Relaxed structures: ZrTiGe2Te2

In ZrTiGe2Te2, a fraction x of the Ge atoms was replaced by Si. Every composition used one cell of 12 atoms with 4 of these sites, and the atoms and the lattice relaxed.

ZrTiGe2Te2 (P4mm), relaxed in SOGGA (VASP):
{"group": "P4mm", "cell": {"a": 3.776, "c": 8.268}, "sites": [["Ge", "2c", 0, 0.5, 0.2366], ["Te", "1a", 0, 0, 0.5989], ["Te", "1b", 0.5, 0.5, 0.8391], ["Ti", "1b", 0.5, 0.5, 0.4763], ["Zr", "1a", 0, 0, 0.9794]]}

ZrTiGe2Te2 (P4mm), relaxed in HSE06 (our DFT code):
{"group": "P4mm", "cell": {"a": 3.819, "c": 8.347}, "sites": [["Ge", "2c", 0, 0.5, 0.2367], ["Te", "1a", 0, 0, 0.8414], ["Te", "1b", 0.5, 0.5, 0.5977], ["Ti", "1a", 0, 0, 0.4747], ["Zr", "1b", 0.5, 0.5, 0.9796]]}

ZrTiGe2Te2 (P4mm), relaxed in HISS (our DFT code):
{"group": "P4mm", "cell": {"a": 3.801, "c": 8.348}, "sites": [["Ge", "2c", 0, 0.5, 0.237], ["Te", "1a", 0, 0, 0.5968], ["Te", "1b", 0.5, 0.5, 0.8423], ["Ti", "1b", 0.5, 0.5, 0.4731], ["Zr", "1a", 0, 0, 0.9805]]}

ZrTiGe2Te2 (P4mm), relaxed in LDA (CP2K):
{"group": "P4mm", "cell": {"a": 3.77, "c": 8.314}, "sites": [["Ge", "2c", 0, 0.5, 0.236], ["Te", "1a", 0, 0, 0.5954], ["Te", "1b", 0.5, 0.5, 0.8442], ["Ti", "1b", 0.5, 0.5, 0.4733], ["Zr", "1a", 0, 0, 0.9819]]}

ZrTiSiGeTe2 (Pmm2), relaxed in PBEsol (our DFT code):
{"group": "Pmm2", "cell": {"a": 3.683, "b": 3.685, "c": 8.784}, "sites": [["Ge", "1b", 0, 0.5, 0.2362], ["Si", "1c", 0.5, 0, 0.2366], ["Te", "1a", 0, 0, 0.5863], ["Te", "1d", 0.5, 0.5, 0.8523], ["Ti", "1d", 0.5, 0.5, 0.462], ["Zr", "1a", 0, 0, 0.9934]]}

ZrTiSiGeTe2 (Pmm2), relaxed in SOGGA (VASP):
{"group": "Pmm2", "cell": {"a": 3.715, "b": 3.718, "c": 8.354}, "sites": [["Ge", "1b", 0, 0.5, 0.2366], ["Si", "1c", 0.5, 0, 0.2371], ["Te", "1a", 0, 0, 0.5965], ["Te", "1d", 0.5, 0.5, 0.8407], ["Ti", "1d", 0.5, 0.5, 0.4721], ["Zr", "1a", 0, 0, 0.9839]]}

ZrTiSiGeTe2 (Pmm2), relaxed in LDA (CP2K):
{"group": "Pmm2", "cell": {"a": 3.657, "b": 3.659, "c": 8.862}, "sites": [["Ge", "1b", 0, 0.5, 0.2359], ["Si", "1c", 0.5, 0, 0.2364], ["Te", "1a", 0, 0, 0.5829], ["Te", "1d", 0.5, 0.5, 0.8563], ["Ti", "1d", 0.5, 0.5, 0.4581], ["Zr", "1a", 0, 0, 0.9972]]}

Zr2Ti2Si3GeTe4 (Fmm2), relaxed in HSE06 (our DFT code) (doubtful: it relaxed to a cell whose proportions differ from the given one's by over 8%):
{"group": "Fmm2", "cell": {"a": 7.231, "b": 7.243, "c": 20.018}, "sites": [["Ge", "4a", 0, 0, 0.1321], ["Si", "4a", 0, 0, 0.6319], ["Si", "8b", 0.25, 0.25, 0.1317], ["Te", "8c", 0, 0.2489, 0.9712], ["Te", "8d", 0.249, 0, 0.3091], ["Ti", "8d", 0.2468, 0, 0.5332], ["Zr", "8c", 0, 0.2479, 0.7394]]}

Zr2Ti2Si3GeTe4 (Fmm2), relaxed in HISS (our DFT code) (doubtful: it relaxed to a cell whose proportions differ from the given one's by over 8%):
{"group": "Fmm2", "cell": {"a": 7.22, "b": 7.227, "c": 20.007}, "sites": [["Ge", "4a", 0, 0, 0.132], ["Si", "4a", 0, 0, 0.6317], ["Si", "8b", 0.25, 0.25, 0.1316], ["Te", "8c", 0, 0.249, 0.9718], ["Te", "8d", 0.249, 0, 0.3087], ["Ti", "8d", 0.247, 0, 0.5336], ["Zr", "8c", 0, 0.248, 0.739]]}

ZrTiSi2Te2 (P4mm), relaxed in PBEsol (our DFT code):
{"group": "P4mm", "cell": {"a": 3.637, "c": 8.874}, "sites": [["Si", "2c", 0, 0.5, 0.2369], ["Te", "1a", 0, 0, 0.8536], ["Te", "1b", 0.5, 0.5, 0.5833], ["Ti", "1a", 0, 0, 0.4579], ["Zr", "1b", 0.5, 0.5, 0.9982]]}

ZrTiSi2Te2 (P4mm), relaxed in SOGGA (VASP):
{"group": "P4mm", "cell": {"a": 3.639, "c": 8.649}, "sites": [["Si", "2c", 0, 0.5, 0.2372], ["Te", "1a", 0, 0, 0.8489], ["Te", "1b", 0.5, 0.5, 0.5871], ["Ti", "1a", 0, 0, 0.4628], ["Zr", "1b", 0.5, 0.5, 0.9936]]}

ZrTiSi2Te2 (P4mm), relaxed in r2SCAN (our DFT code) (doubtful: it relaxed to a cell whose proportions differ from the given one's by over 8%):
{"group": "P4mm", "cell": {"a": 3.615, "c": 10.143}, "sites": [["Si", "2c", 0, 0.5, 0.236], ["Te", "1a", 0, 0, 0.8838], ["Te", "1b", 0.5, 0.5, 0.5559], ["Ti", "1a", 0, 0, 0.4312], ["Zr", "1b", 0.5, 0.5, 0.0239]]}

ZrTiSi2Te2 (P4mm), relaxed in HSE06 (our DFT code) (doubtful: it relaxed to a cell whose proportions differ from the given one's by over 8%):
{"group": "P4mm", "cell": {"a": 3.6, "c": 10.029}, "sites": [["Si", "2c", 0, 0.5, 0.2364], ["Te", "1a", 0, 0, 0.8823], ["Te", "1b", 0.5, 0.5, 0.5567], ["Ti", "1a", 0, 0, 0.4324], ["Zr", "1b", 0.5, 0.5, 0.0227]]}

ZrTiSi2Te2 (P4mm), relaxed in HISS (our DFT code) (doubtful: it relaxed to a cell whose proportions differ from the given one's by over 8%):
{"group": "P4mm", "cell": {"a": 3.594, "c": 10.008}, "sites": [["Si", "2c", 0, 0.5, 0.2367], ["Te", "1a", 0, 0, 0.556], ["Te", "1b", 0.5, 0.5, 0.8824], ["Ti", "1b", 0.5, 0.5, 0.4321], ["Zr", "1a", 0, 0, 0.023]]}
